Trigonal HfBiTe from first principles

The starting structure is a calculated one from the Alexandria database (agm005684623).

Method
We optimised the atoms and lattice with plane-wave r2SCAN+D3(BJ) in VASP, keeping the symmetry. For comparison we relaxed it with rev-vdW-DF2 (VASP).

Computing times, on virtual CPUs of a shared Intel Xeon server
Method | k-points | One run
r2SCAN+D3(BJ) (VASP) | 11×11×11 | 1.8 min on 8 CPUs
rev-vdW-DF2 (VASP) | 11×11×11 | 90 s on 8 CPUs
r2SCAN (VASP) | 11×11×11 | 8.8 min on 2 CPUs
mBEEF (VASP) | 11×11×11 | 4 min on 4 CPUs
One run is the wall time to compute the 6-atom cell from scratch, at fixed geometry with those k-points, plus any analysis of its bands, orbitals and charges, which differs between methods.

The density of states is a broadened average over interpolated bands, and can be 20% or more from the value at the Fermi level itself.

Structure
data_HfBiTe
_symmetry_space_group_name_H-M 'R-3m'
_symmetry_Int_Tables_number 166
_cell_length_a 3.75
_cell_length_b 3.75
_cell_length_c 43.726
_cell_angle_alpha 90
_cell_angle_beta 90
_cell_angle_gamma 120
loop_
_atom_site_label
_atom_site_fract_x
_atom_site_fract_y
_atom_site_fract_z
Te1 0 0 0.2942
Hf1 0 0 0.4139
Bi1 0 0 0.13

Properties
Method | Formation energy (eV/atom) | Volume per atom (Å³) | Density of states at E_F (states/eV per atom)
r2SCAN+D3(BJ) | −0.481 | 29.59 | 0.41
rev-vdW-DF2 | −0.400 | 29.16 | 0.46

It has no band gap in r2SCAN+D3(BJ), and the states at the Fermi level are mainly Hf d and Bi p.